Relaxed structures from a DFT study of Sn on Cd's site in CdSe (P63mc)

They can include metastable forms and reference structures, such as a clean host or a free molecule. Learned potentials proposed many of the starting structures, and made any amorphous part.

A periodic cell (Cd23Se24Sn, charge +2), relaxed in r2SCAN+rVV10:
48
Lattice="8.6326 0 -7.0431 -4.3163 7.476 -7.0431 4.3163 7.476 7.0431" pbc="T T T"
Cd 2.11 8.682 -10.57
Se 4.294 4.982 -7.921
Se 2.149 8.719 -7.943
Se 6.461 8.714 -7.939
Cd 4.263 2.54 -6.988
Cd 2.143 6.232 -7.025
Cd 6.387 6.253 -7.013
Cd 8.619 9.948 -7.023
Cd 4.304 9.961 -7.024
Cd 6.486 13.621 -7.02
Se 8.646 2.5 -4.485
Se 4.318 2.513 -4.361
Se -2.163 6.22 -4.363
Se 2.155 6.248 -4.382
Se 6.464 6.239 -4.397
Se 0.018 9.981 -4.405
Se 4.322 9.974 -4.394
Se 8.629 9.961 -4.381
Se 6.486 13.701 -4.402
Cd 0.02 4.969 -3.593
Cd 4.306 5.014 -3.514
Cd 8.624 5.064 -3.522
Cd -2.072 8.695 -3.522
Cd 2.175 8.735 -3.512
Cd 6.468 8.732 -3.511
Cd 8.624 12.442 -3.515
Cd 0.036 12.462 -3.52
Cd 4.33 12.454 -3.515
Se 4.318 4.99 -0.878
Se 8.633 4.977 -0.896
Se 2.131 8.696 -0.87
Se 6.5 8.713 -0.869
Se -0.003 12.436 -0.883
Se 4.301 12.48 -0.872
Se 2.084 1.27 -0.847
Se -0.008 4.905 -0.84
Se 10.853 8.76 -0.843
Cd 4.31 9.959 -0.053
Sn -0.002 2.488 -0.007
Cd 4.368 2.536 0.019
Cd 6.48 6.227 0.012
Cd 2.222 6.244 0.056
Cd 2.13 13.621 0.053
Se 4.323 9.97 2.617
Se 2.179 6.229 2.683
Se 6.497 6.231 2.656
Cd 2.171 8.744 3.444
Cd 6.463 8.72 3.444

A periodic cell (Cd23Se24Sn), relaxed in r2SCAN+rVV10:
48
Lattice="8.6326 0 -7.0431 -4.3163 7.476 -7.0431 4.3163 7.476 7.0431" pbc="T T T"
Cd 4.332 5.003 -10.578
Cd 2.132 8.715 -10.529
Se 4.331 4.981 -7.935
Se 2.141 8.703 -7.901
Se 6.496 8.724 -7.882
Cd 2.169 6.215 -7.051
Cd 4.309 9.951 -7.098
Sn 8.547 2.464 -6.976
Cd 6.484 6.231 -7.048
Cd 0.029 9.987 -7.016
Cd 6.443 13.655 -7.035
Se 4.34 2.5 -4.453
Se -2.157 6.243 -4.446
Se 2.194 6.241 -4.415
Se 6.499 6.229 -4.408
Se 0.02 9.97 -4.384
Se 4.33 9.975 -4.441
Se 8.622 9.989 -4.413
Se 6.481 13.716 -4.399
Se 8.666 2.491 -4.129
Cd 0.012 5.016 -3.61
Cd 4.343 4.978 -3.546
Cd 8.654 5.037 -3.465
Cd -2.091 8.692 -3.465
Cd 2.195 8.736 -3.54
Cd 6.469 8.727 -3.548
Cd 4.327 12.452 -3.542
Se 0.019 5.087 -0.981
Se 10.588 8.594 -1.009
Se 2.251 1.232 -0.941
Se 4.316 4.974 -0.904
Se 2.159 8.746 -0.9
Se 6.408 8.703 -0.905
Se 4.338 12.446 -0.898
Se -0.004 12.475 -0.881
Se 8.587 4.976 -0.839
Cd 2.18 6.256 -0.05
Cd 8.556 9.956 -0.056
Cd 2.181 13.702 -0.05
Cd 6.443 6.236 0.017
Cd 0.012 9.985 -0.001
Cd 4.299 9.976 0.009
Se 2.168 6.207 2.589
Se 6.47 6.223 2.65
Se 4.324 9.969 2.645
Cd 2.142 8.703 3.424
Cd 4.309 4.988 3.523
Cd 6.512 8.726 3.467

A periodic cell (Cd23Se24Sn, charge +1, atomic moments summing to 0.7 μB), relaxed in r2SCAN+rVV10:
48
Lattice="8.6326 0 -7.0431 -4.3163 7.476 -7.0431 4.3163 7.476 7.0431" pbc="T T T"
Cd 2.124 8.697 -10.553
Se 4.303 4.975 -7.918
Se 2.15 8.71 -7.922
Se 6.465 8.725 -7.919
Sn 8.604 2.479 -7.052
Cd 2.148 6.224 -7.035
Cd 6.417 6.25 -7.024
Cd 0.038 9.99 -7.023
Cd 4.302 9.955 -7.036
Cd 8.624 9.958 -7.037
Cd 6.462 13.631 -7.022
Se 4.32 2.5 -4.392
Se -2.169 6.223 -4.395
Se 2.163 6.239 -4.396
Se 6.47 6.232 -4.394
Se 0.009 9.97 -4.395
Se 4.317 9.969 -4.4
Se 8.62 9.969 -4.397
Se 6.478 13.7 -4.395
Se 8.643 2.489 -4.334
Cd 0.007 4.985 -3.589
Cd 4.312 4.995 -3.523
Cd 8.63 5.034 -3.501
Cd -2.1 8.694 -3.503
Cd 2.169 8.728 -3.52
Cd 6.467 8.726 -3.522
Cd 0.013 12.458 -3.521
Cd 4.32 12.454 -3.522
Cd 8.628 12.452 -3.512
Se 2.197 1.216 -0.898
Se -0.008 5.035 -0.908
Se 4.309 4.978 -0.884
Se 8.61 4.969 -0.873
Se 2.142 8.716 -0.88
Se 6.453 8.706 -0.88
Se 10.711 8.668 -0.911
Se -0.008 12.446 -0.883
Se 4.318 12.455 -0.879
Cd 2.192 6.248 0.014
Cd 6.46 6.225 0.005
Cd 4.299 9.963 -0.019
Cd 8.566 9.979 0.02
Cd 2.149 13.646 0.016
Se 2.166 6.215 2.646
Se 6.478 6.22 2.645
Se 4.314 9.964 2.635
Cd 2.147 8.72 3.45
Cd 6.475 8.714 3.46

A periodic cell (Cd23Se24Sn), relaxed in r2SCAN+rVV10:
48
Lattice="8.6326 0 -7.0431 -4.3163 7.476 -7.0431 4.3163 7.476 7.0431" pbc="T T T"
Cd 4.317 4.998 -10.572
Se 4.318 4.984 -7.929
Se 2.146 8.711 -7.93
Se 6.458 8.753 -7.915
Sn 8.534 2.461 -7.121
Cd 2.165 6.234 -7.058
Cd 4.287 9.95 -7.053
Cd 8.616 9.979 -7.055
Cd 6.45 6.272 -7.042
Cd 0.048 9.996 -7.01
Cd 6.406 13.617 -7.029
Se 4.321 2.51 -4.427
Se -2.17 6.242 -4.426
Se 6.484 6.245 -4.4
Se 2.184 6.255 -4.416
Se 0.011 9.973 -4.378
Se 4.315 9.981 -4.411
Se 8.6 9.99 -4.417
Se 6.464 13.711 -4.394
Se 8.643 2.494 -4.291
Cd 0.013 5.041 -3.571
Cd 10.739 8.708 -3.584
Cd 2.181 1.249 -3.546
Cd 6.457 1.249 -3.523
Cd 4.331 4.996 -3.537
Cd 8.639 5.014 -3.501
Cd -2.133 8.712 -3.504
Cd 2.177 8.738 -3.512
Cd 6.459 8.734 -3.52
Cd 4.314 12.459 -3.509
Se 10.518 8.562 -0.978
Se 2.287 1.204 -0.909
Se 8.558 4.95 -0.87
Se 4.304 4.983 -0.895
Se 0.004 5.178 -0.949
Se 6.381 8.71 -0.879
Se 2.155 8.767 -0.875
Se 4.336 12.442 -0.87
Se -0.018 12.476 -0.874
Cd 6.444 6.234 0.015
Cd 2.192 6.282 -0.018
Cd 8.522 9.971 -0.02
Cd 2.171 13.676 -0.023
Cd 4.289 9.983 0.062
Se 2.164 6.214 2.616
Se 6.47 6.229 2.651
Se 4.302 9.98 2.703
Cd 4.314 4.991 3.531

A periodic cell (Cd23Se24Sn), relaxed in r2SCAN+rVV10:
48
Lattice="8.6326 0 -7.0431 -4.3163 7.476 -7.0431 4.3163 7.476 7.0431" pbc="T T T"
Cd 2.051 8.662 -10.45
Cd 6.458 8.681 -10.471
Se 4.294 4.951 -7.932
Se 2.137 8.731 -7.831
Se 6.424 8.759 -7.843
Cd 2.158 6.22 -7.061
Cd -0.11 9.843 -7.069
Cd 4.287 10.065 -7.053
Cd 6.364 6.272 -6.989
Cd 8.625 9.921 -6.986
Se -2.23 6.253 -4.487
Se 4.325 2.48 -4.446
Se 2.188 6.245 -4.429
Se 6.462 6.194 -4.358
Se -0.075 9.929 -4.421
Se 4.311 9.945 -4.402
Se 6.459 13.698 -4.386
Se 8.662 9.934 -4.343
Se 8.545 2.437 -4.111
Cd -0.031 5.043 -3.708
Cd 2.119 8.735 -3.555
Cd 4.295 12.438 -3.561
Cd 4.291 4.948 -3.506
Cd 8.637 4.984 -3.451
Cd 6.469 8.703 -3.522
Cd 8.626 12.446 -3.527
Se 2.226 1.003 -1.079
Se -0.116 5.301 -1.09
Se 4.197 4.899 -0.865
Se 6.542 8.657 -0.875
Se 2.171 8.777 -0.908
Se -0.091 12.384 -0.904
Se 4.357 12.406 -0.915
Se 8.663 5.098 -0.819
Se 11.038 8.875 -0.81
Cd 6.375 6.145 -0.051
Cd 4.381 9.923 -0.051
Cd 2.129 13.513 -0.075
Cd 2.095 6.295 -0.037
Cd 10.848 6.36 0.023
Cd 8.723 9.926 -0.049
Sn 0.355 2.765 0.134
Se 6.42 6.139 2.589
Se 2.118 6.253 2.625
Se 4.327 9.985 2.594
Cd 6.488 8.662 3.332
Cd 4.248 4.947 3.492
Cd 2.224 8.729 3.576

A periodic cell (Cd47Se48Sn, charge +2), relaxed in r2SCAN+rVV10:
96
Lattice="0 0 14.0861 12.9489 7.476 0 0 14.9521 0" pbc="T T T"
Cd 4.384 2.552 0.04
Cd 6.487 6.236 0.023
Cd 0.001 9.948 0.024
Cd 4.319 9.967 0.005
Cd 6.458 13.711 0.023
Cd 10.7 13.729 0.044
Cd 8.634 17.443 0.001
Cd 10.811 21.089 0.042
Cd 2.245 6.252 0.051
Cd 8.57 10.028 0.051
Cd 2.132 13.615 0.051
Se 0.006 2.494 2.568
Se 4.322 9.97 2.643
Se 8.638 17.447 2.639
Se 4.337 2.513 2.659
Se 2.183 6.233 2.668
Se 6.487 6.237 2.656
Se 0.005 9.961 2.657
Se 8.628 9.988 2.668
Se 2.151 13.69 2.667
Se 6.47 13.712 2.657
Se 10.771 13.71 2.661
Se 10.805 21.163 2.66
Cd -0.001 5.08 3.53
Cd 2.169 8.743 3.549
Cd 6.461 8.72 3.548
Cd 10.72 8.675 3.528
Cd 4.332 12.447 3.548
Cd 2.25 16.157 3.53
Cd 6.499 16.196 3.546
Cd 10.788 16.218 3.547
Cd 8.625 19.925 3.546
Cd 4.347 5 3.566
Cd 0.002 12.432 3.567
Cd 8.61 12.477 3.568
Se 2.159 1.251 6.152
Se 0.004 4.981 6.153
Se 4.322 4.985 6.196
Se 2.164 8.723 6.183
Se 6.479 8.725 6.183
Se 10.801 8.726 6.152
Se 0.002 12.46 6.197
Se 4.318 12.46 6.182
Se 8.636 12.463 6.198
Se 6.478 16.201 6.18
Se 10.794 16.196 6.181
Se 8.639 19.938 6.18
Cd 0.006 2.494 7.008
Cd 2.165 6.235 7.039
Cd 6.485 6.235 7.048
Cd 10.792 6.23 7.044
Cd 0.004 9.963 7.049
Cd 8.635 9.968 7.04
Cd 2.165 13.704 7.04
Cd 6.473 13.711 7.049
Cd 10.795 13.71 7.048
Cd 4.326 17.444 7.045
Cd 8.638 17.446 7.047
Cd 4.321 9.969 7.055
Se 0.006 2.494 9.668
Se 2.167 6.237 9.696
Se 6.486 6.236 9.69
Se 10.793 6.233 9.7
Se 0.005 9.961 9.691
Se 4.321 9.969 9.7
Se 8.633 9.968 9.697
Se 2.165 13.702 9.696
Se 6.472 13.71 9.691
Se 10.798 13.706 9.703
Se 4.323 17.444 9.7
Se 8.639 17.445 9.692
Cd 0.012 4.986 10.473
Cd 4.334 4.992 10.532
Cd 10.793 8.729 10.472
Cd 0.002 12.448 10.529
Cd 8.625 12.468 10.531
Cd 2.162 16.194 10.471
Cd 2.163 8.734 10.559
Cd 6.47 8.719 10.559
Cd 4.328 12.455 10.559
Cd 6.489 16.195 10.551
Cd 10.793 16.207 10.552
Cd 8.63 19.931 10.55
Se 2.099 1.278 13.237
Se 0.002 4.913 13.238
Se 4.331 4.992 13.184
Se 8.639 4.998 13.203
Se 2.152 8.703 13.21
Se 6.494 8.722 13.209
Se 10.851 8.754 13.238
Se 0 12.437 13.183
Se 4.302 12.475 13.209
Se 8.613 12.465 13.184
Se 6.458 16.195 13.203
Se 10.8 16.179 13.204
Sn 0.002 2.49 14.081

A periodic cell (Cd47Se48Sn), relaxed in r2SCAN+rVV10:
96
Lattice="0 0 14.0861 12.9489 7.476 0 0 14.9521 0" pbc="T T T"
Cd 6.465 6.226 0.002
Cd 4.291 9.977 0.009
Cd 6.477 13.699 0.007
Cd 10.784 13.732 0.009
Cd 4.35 17.446 0.024
Cd 8.621 17.423 0.017
Cd 12.935 17.455 0.005
Cd 10.739 21.124 0.014
Sn 12.868 9.941 0.052
Se 2.156 6.235 2.638
Se 6.475 6.231 2.644
Se 4.317 9.972 2.649
Se 8.639 9.962 2.629
Se 2.162 13.713 2.637
Se 6.476 13.706 2.649
Se 12.947 17.449 2.647
Se 10.789 6.239 2.655
Se 10.799 13.704 2.653
Se 4.323 17.444 2.665
Se 8.636 17.443 2.657
Se 0.022 2.497 2.915
Cd 4.313 4.993 3.518
Cd 8.63 4.984 3.522
Cd 2.158 8.726 3.513
Cd 6.478 8.725 3.509
Cd 0.005 12.466 3.514
Cd 4.314 12.462 3.517
Cd 8.634 12.452 3.509
Cd 6.484 16.195 3.531
Cd 10.793 16.198 3.524
Cd 0.009 5.036 3.599
Cd 10.761 8.713 3.583
Cd 2.212 16.167 3.602
Se 0.001 5.01 6.235
Se 4.317 4.988 6.16
Se 8.622 4.976 6.162
Se 2.154 8.731 6.156
Se 6.465 8.719 6.151
Se 10.769 8.713 6.221
Se 0.007 12.46 6.156
Se 4.32 12.462 6.161
Se 8.629 12.464 6.151
Se 2.181 16.186 6.239
Se 6.482 16.195 6.171
Se 10.79 16.208 6.166
Cd -0.001 2.491 7.036
Cd 6.473 6.233 7.037
Cd -0.001 9.972 7.041
Cd 4.313 9.971 7.026
Cd 8.604 9.98 7.036
Cd 6.475 13.704 7.044
Cd 10.768 13.723 7.048
Cd 10.788 21.154 7.031
Cd 2.179 6.252 7.051
Cd 2.163 13.682 7.064
Cd 8.634 17.444 7.05
Cd 4.342 17.457 7.053
Se 4.337 2.511 9.693
Se 2.183 6.243 9.69
Se 6.481 6.233 9.681
Se 4.31 9.972 9.668
Se 8.599 9.991 9.672
Se 12.941 9.968 9.696
Se 2.151 13.688 9.701
Se 6.469 13.711 9.687
Se 10.762 13.718 9.687
Se 8.63 17.443 9.69
Se 12.943 17.442 9.685
Se 10.791 21.143 9.669
Cd 10.753 8.699 10.469
Cd 12.946 12.489 10.496
Cd 2.179 16.197 10.512
Cd 4.329 4.994 10.578
Cd 8.628 4.982 10.569
Cd 2.156 8.734 10.557
Cd 6.461 8.722 10.551
Cd 4.32 12.456 10.56
Cd 8.62 12.467 10.579
Cd 6.478 16.197 10.574
Cd 10.787 16.204 10.572
Cd 12.944 19.926 10.582
Se 0.009 5.114 13.137
Se 10.575 8.595 13.094
Se 4.306 4.978 13.22
Se 6.406 8.703 13.193
Se 2.143 8.757 13.198
Se 4.333 12.451 13.203
Se 8.639 12.454 13.223
Se 2.255 16.16 13.155
Se 6.481 16.181 13.214
Se 10.781 16.216 13.213
Se 8.589 19.895 13.208
Se 12.938 19.95 13.226
Cd 2.176 6.276 14.076
Cd 8.547 9.954 14.067
Cd 2.177 13.689 14.073

A periodic cell (Cd47Se48Sn, charge +1, atomic moments summing to 0.7 μB), relaxed in r2SCAN+rVV10:
96
Lattice="0 0 14.0861 12.9489 7.476 0 0 14.9521 0" pbc="T T T"
Cd 6.477 6.229 0.012
Cd 2.21 6.264 0.025
Cd -0.001 9.963 0.013
Cd 4.313 9.968 0.007
Cd 8.568 9.989 0.027
Cd 2.162 13.642 0.026
Cd 6.472 13.705 0.013
Cd 10.737 13.74 0.026
Cd 8.631 17.439 0.008
Cd 4.374 17.47 0.027
Cd 10.782 21.11 0.027
Se 6.483 6.233 2.65
Se 4.321 9.969 2.647
Se 8.638 17.445 2.647
Se 0.01 2.494 2.704
Se 4.331 2.501 2.659
Se 2.172 6.234 2.657
Se 0.004 9.965 2.651
Se 8.633 9.974 2.658
Se 2.159 13.698 2.658
Se 6.475 13.709 2.652
Se 10.785 13.709 2.659
Se 10.798 21.175 2.658
Cd 4.333 4.994 3.541
Cd 2.165 8.734 3.531
Cd 6.47 8.72 3.532
Cd 0.004 12.447 3.541
Cd 4.327 12.453 3.533
Cd 8.623 12.467 3.541
Cd 6.492 16.196 3.535
Cd 10.792 16.208 3.534
Cd 8.63 19.93 3.532
Cd 0.005 5.045 3.554
Cd 10.751 8.696 3.551
Cd 2.219 16.17 3.553
Se 0.004 4.988 6.186
Se 4.323 4.986 6.177
Se 2.162 8.726 6.17
Se 6.475 8.721 6.17
Se 10.793 8.722 6.184
Se 0.005 12.458 6.177
Se 4.322 12.459 6.172
Se 8.634 12.462 6.177
Se 2.166 16.197 6.186
Se 6.481 16.197 6.173
Se 10.794 16.2 6.172
Se 8.634 19.935 6.17
Cd 0.005 2.492 7.04
Cd 2.171 6.24 7.04
Cd 6.481 6.232 7.044
Cd 0.004 9.965 7.045
Cd 4.32 9.969 7.044
Cd 8.626 9.972 7.038
Cd 2.165 13.696 7.043
Cd 6.476 13.707 7.046
Cd 10.786 13.714 7.044
Cd 4.332 17.448 7.043
Cd 8.637 17.445 7.045
Cd 10.792 21.172 7.039
Se 0.002 2.492 9.697
Se 2.175 6.239 9.688
Se 6.482 6.233 9.687
Se 0.002 9.963 9.688
Se 4.319 9.969 9.687
Se 8.621 9.976 9.685
Se 2.161 13.693 9.69
Se 6.474 13.708 9.689
Se 10.783 13.711 9.69
Se 8.636 17.444 9.688
Se 4.331 17.451 9.69
Se 10.793 21.169 9.686
Cd 0.007 5.002 10.493
Cd 10.776 8.714 10.492
Cd 2.175 16.19 10.496
Cd 4.33 4.99 10.554
Cd 2.162 8.731 10.559
Cd 6.469 8.72 10.557
Cd 0.002 12.45 10.554
Cd 4.325 12.455 10.56
Cd 8.626 12.465 10.557
Cd 6.485 16.196 10.56
Cd 10.792 16.204 10.56
Cd 8.631 19.931 10.558
Se 0.001 5.045 13.187
Se 4.32 4.985 13.203
Se 2.155 8.73 13.205
Se 6.46 8.713 13.204
Se 10.726 8.681 13.185
Se -0.001 12.453 13.203
Se 4.325 12.456 13.206
Se 8.628 12.457 13.206
Se 2.21 16.169 13.19
Se 6.481 16.188 13.207
Se 10.792 16.206 13.207
Se 8.62 19.927 13.205
Sn 12.939 9.964 14.074

A periodic cell (Cd23Se24Sn, charge +2), relaxed in HSE06:
48
Lattice="8.6326 0 -7.0431 -4.3163 7.476 -7.0431 4.3163 7.476 7.0431" pbc="T T T"
Cd 2.11 8.682 -10.57
Se 4.294 4.982 -7.921
Se 2.149 8.719 -7.943
Se 6.461 8.714 -7.939
Cd 4.263 2.54 -6.988
Cd 2.143 6.232 -7.025
Cd 6.387 6.253 -7.013
Cd 8.619 9.948 -7.023
Cd 4.304 9.961 -7.024
Cd 6.486 13.621 -7.02
Se 8.646 2.5 -4.485
Se 4.318 2.513 -4.361
Se -2.163 6.22 -4.363
Se 2.155 6.248 -4.382
Se 6.464 6.239 -4.397
Se 0.018 9.981 -4.405
Se 4.322 9.974 -4.394
Se 8.629 9.961 -4.381
Se 6.486 13.701 -4.402
Cd 0.02 4.969 -3.593
Cd 4.306 5.014 -3.514
Cd 8.624 5.064 -3.522
Cd -2.072 8.695 -3.522
Cd 2.175 8.735 -3.512
Cd 6.468 8.732 -3.511
Cd 8.624 12.442 -3.515
Cd 0.036 12.462 -3.52
Cd 4.33 12.454 -3.515
Se 4.318 4.99 -0.878
Se 8.633 4.977 -0.896
Se 2.131 8.696 -0.87
Se 6.5 8.713 -0.869
Se -0.003 12.436 -0.883
Se 4.301 12.48 -0.872
Se 2.084 1.27 -0.847
Se -0.008 4.905 -0.84
Se 10.853 8.76 -0.843
Cd 4.31 9.959 -0.053
Sn -0.002 2.488 -0.007
Cd 4.368 2.536 0.019
Cd 6.48 6.227 0.012
Cd 2.222 6.244 0.056
Cd 2.13 13.621 0.053
Se 4.323 9.97 2.617
Se 2.179 6.229 2.683
Se 6.497 6.231 2.656
Cd 2.171 8.744 3.444
Cd 6.463 8.72 3.444

A periodic cell (Cd23Se24Sn), relaxed in HSE06:
48
Lattice="8.6326 0 -7.0431 -4.3163 7.476 -7.0431 4.3163 7.476 7.0431" pbc="T T T"
Cd 4.332 5.003 -10.578
Cd 2.132 8.715 -10.529
Se 4.331 4.981 -7.935
Se 2.141 8.703 -7.901
Se 6.496 8.724 -7.882
Cd 2.169 6.215 -7.051
Cd 4.309 9.951 -7.098
Sn 8.547 2.464 -6.976
Cd 6.484 6.231 -7.048
Cd 0.029 9.987 -7.016
Cd 6.443 13.655 -7.035
Se 4.34 2.5 -4.453
Se -2.157 6.243 -4.446
Se 2.194 6.241 -4.415
Se 6.499 6.229 -4.408
Se 0.02 9.97 -4.384
Se 4.33 9.975 -4.441
Se 8.622 9.989 -4.413
Se 6.481 13.716 -4.399
Se 8.666 2.491 -4.129
Cd 0.012 5.016 -3.61
Cd 4.343 4.978 -3.546
Cd 8.654 5.037 -3.465
Cd -2.091 8.692 -3.465
Cd 2.195 8.736 -3.54
Cd 6.469 8.727 -3.548
Cd 4.327 12.452 -3.542
Se 0.019 5.087 -0.981
Se 10.588 8.594 -1.009
Se 2.251 1.232 -0.941
Se 4.316 4.974 -0.904
Se 2.159 8.746 -0.9
Se 6.408 8.703 -0.905
Se 4.338 12.446 -0.898
Se -0.004 12.475 -0.881
Se 8.587 4.976 -0.839
Cd 2.18 6.256 -0.05
Cd 8.556 9.956 -0.056
Cd 2.181 13.702 -0.05
Cd 6.443 6.236 0.017
Cd 0.012 9.985 -0.001
Cd 4.299 9.976 0.009
Se 2.168 6.207 2.589
Se 6.47 6.223 2.65
Se 4.324 9.969 2.645
Cd 2.142 8.703 3.424
Cd 4.309 4.988 3.523
Cd 6.512 8.726 3.467

A periodic cell (Cd23Se24Sn, charge +1, net moment 1 μB), relaxed in HSE06:
48
Lattice="8.6326 0 -7.0431 -4.3163 7.476 -7.0431 4.3163 7.476 7.0431" pbc="T T T"
Cd 4.32 4.982 -10.557
Cd 2.13 8.699 -10.551
Se 4.306 4.977 -7.917
Se 2.151 8.709 -7.919
Se 6.466 8.724 -7.917
Sn 8.617 2.483 -7.05
Cd 2.149 6.222 -7.032
Cd 6.42 6.25 -7.026
Cd 0.036 9.986 -7.022
Cd 4.303 9.958 -7.038
Cd 8.623 9.957 -7.029
Cd 6.46 13.639 -7.026
Se 4.331 2.509 -4.39
Se 8.646 2.497 -4.354
Se -2.16 6.235 -4.389
Se 2.171 6.245 -4.391
Se 6.478 6.238 -4.396
Se 0.016 9.978 -4.393
Se 4.326 9.977 -4.398
Se 8.633 9.974 -4.388
Se 6.486 13.709 -4.396
Cd 0.016 4.994 -3.579
Cd 4.322 5.001 -3.518
Cd 8.635 5.039 -3.507
Cd -2.095 8.708 -3.504
Cd 2.178 8.735 -3.515
Cd 6.476 8.73 -3.517
Cd 0.023 12.464 -3.512
Cd 4.331 12.461 -3.517
Se 2.183 1.219 -0.888
Se -0.007 5.021 -0.893
Se 4.306 4.976 -0.877
Se 8.61 4.973 -0.875
Se 2.143 8.718 -0.871
Se 6.46 8.705 -0.872
Se 10.738 8.687 -0.893
Se -0.01 12.449 -0.873
Se 4.314 12.454 -0.872
Cd 2.196 6.248 0.024
Cd 6.46 6.22 0.012
Cd 4.306 9.96 -0.012
Cd 8.572 9.984 0.02
Cd 2.148 13.643 0.022
Se 2.175 6.224 2.655
Se 6.487 6.23 2.654
Se 4.324 9.974 2.65
Cd 2.161 8.728 3.463
Cd 6.487 8.724 3.466

A periodic cell (Cd23Se24Sn, charge +2), relaxed in DD-RSH-CAM:
48
Lattice="8.6326 0 -7.0431 -4.3163 7.476 -7.0431 4.3163 7.476 7.0431" pbc="T T T"
Cd 2.107 8.678 -10.571
Se 4.291 4.982 -7.92
Se 2.146 8.72 -7.944
Se 6.46 8.711 -7.943
Cd 4.256 2.542 -6.985
Cd 2.14 6.232 -7.026
Cd 6.384 6.252 -7.016
Cd 8.617 9.946 -7.025
Cd 4.304 9.96 -7.026
Cd 6.484 13.615 -7.022
Se 8.644 2.499 -4.496
Se 4.318 2.514 -4.36
Se -2.16 6.22 -4.361
Se 2.156 6.249 -4.382
Se 6.465 6.242 -4.399
Se 0.021 9.983 -4.405
Se 4.324 9.975 -4.393
Se 8.632 9.963 -4.381
Se 6.487 13.699 -4.405
Cd 0.021 4.968 -3.6
Cd 4.309 5.015 -3.514
Cd 8.625 5.069 -3.526
Cd -2.068 8.696 -3.526
Cd 2.176 8.736 -3.511
Cd 6.47 8.733 -3.51
Cd 8.626 12.443 -3.514
Cd 0.038 12.462 -3.517
Cd 4.331 12.455 -3.513
Se 4.319 4.99 -0.876
Se 8.631 4.975 -0.901
Se 2.13 8.693 -0.867
Se 6.498 8.713 -0.866
Se -0.003 12.434 -0.88
Se 4.299 12.478 -0.869
Se 2.07 1.274 -0.842
Se -0.007 4.892 -0.839
Se 10.863 8.766 -0.837
Cd 4.307 9.959 -0.054
Sn -0.003 2.488 -0.004
Cd 4.368 2.538 0.02
Cd 6.481 6.226 0.013
Cd 2.226 6.244 0.059
Cd 2.128 13.615 0.057
Se 4.325 9.972 2.614
Se 2.182 6.233 2.685
Se 6.498 6.234 2.658
Cd 2.176 8.748 3.441
Cd 6.462 8.723 3.44

A periodic cell (Cd23Se24Sn), relaxed in DD-RSH-CAM:
48
Lattice="8.6326 0 -7.0431 -4.3163 7.476 -7.0431 4.3163 7.476 7.0431" pbc="T T T"
Cd 4.332 5.003 -10.578
Cd 2.132 8.715 -10.529
Se 4.331 4.981 -7.935
Se 2.141 8.703 -7.901
Se 6.496 8.724 -7.882
Cd 2.169 6.215 -7.051
Cd 4.309 9.951 -7.098
Sn 8.547 2.464 -6.976
Cd 6.484 6.231 -7.048
Cd 0.029 9.987 -7.016
Cd 6.443 13.655 -7.035
Se 4.34 2.5 -4.453
Se -2.157 6.243 -4.446
Se 2.194 6.241 -4.415
Se 6.499 6.229 -4.408
Se 0.02 9.97 -4.384
Se 4.33 9.975 -4.441
Se 8.622 9.989 -4.413
Se 6.481 13.716 -4.399
Se 8.666 2.491 -4.129
Cd 0.012 5.016 -3.61
Cd 4.343 4.978 -3.546
Cd 8.654 5.037 -3.465
Cd -2.091 8.692 -3.465
Cd 2.195 8.736 -3.54
Cd 6.469 8.727 -3.548
Cd 4.327 12.452 -3.542
Se 0.019 5.087 -0.981
Se 10.588 8.594 -1.009
Se 2.251 1.232 -0.941
Se 4.316 4.974 -0.904
Se 2.159 8.746 -0.9
Se 6.408 8.703 -0.905
Se 4.338 12.446 -0.898
Se -0.004 12.475 -0.881
Se 8.587 4.976 -0.839
Cd 2.18 6.256 -0.05
Cd 8.556 9.956 -0.056
Cd 2.181 13.702 -0.05
Cd 6.443 6.236 0.017
Cd 0.012 9.985 -0.001
Cd 4.299 9.976 0.009
Se 2.168 6.207 2.589
Se 6.47 6.223 2.65
Se 4.324 9.969 2.645
Cd 2.142 8.703 3.424
Cd 4.309 4.988 3.523
Cd 6.512 8.726 3.467

A periodic cell (Cd23Se24Sn, charge +1, net moment 1 μB), relaxed in DD-RSH-CAM:
48
Lattice="8.6326 0 -7.0431 -4.3163 7.476 -7.0431 4.3163 7.476 7.0431" pbc="T T T"
Cd 4.32 4.983 -10.557
Cd 2.132 8.7 -10.552
Se 4.307 4.976 -7.917
Se 2.15 8.71 -7.92
Se 6.466 8.723 -7.918
Sn 8.618 2.484 -7.05
Cd 2.15 6.222 -7.033
Cd 6.423 6.249 -7.027
Cd 0.034 9.985 -7.023
Cd 4.304 9.958 -7.039
Cd 8.623 9.958 -7.029
Cd 6.46 13.642 -7.027
Se 4.332 2.508 -4.39
Se 8.646 2.497 -4.368
Se -2.16 6.236 -4.389
Se 2.171 6.245 -4.391
Se 6.479 6.237 -4.396
Se 0.014 9.978 -4.394
Se 4.326 9.977 -4.397
Se 8.633 9.974 -4.388
Se 6.487 13.71 -4.397
Cd 0.015 4.994 -3.577
Cd 4.322 5 -3.518
Cd 8.635 5.037 -3.509
Cd -2.098 8.709 -3.506
Cd 2.177 8.735 -3.515
Cd 6.476 8.73 -3.517
Cd 0.023 12.464 -3.512
Cd 4.331 12.461 -3.517
Se 2.172 1.226 -0.884
Se -0.007 5.008 -0.888
Se 4.305 4.975 -0.877
Se 8.611 4.973 -0.876
Se 2.143 8.717 -0.87
Se 6.461 8.705 -0.872
Se 10.749 8.693 -0.889
Se -0.009 12.45 -0.872
Se 4.314 12.455 -0.871
Cd 2.193 6.246 0.023
Cd 6.46 6.219 0.012
Cd 4.306 9.96 -0.011
Cd 8.576 9.983 0.02
Cd 2.147 13.647 0.021
Se 2.174 6.223 2.655
Se 6.487 6.231 2.655
Se 4.324 9.974 2.653
Cd 2.162 8.727 3.466
Cd 6.487 8.724 3.469
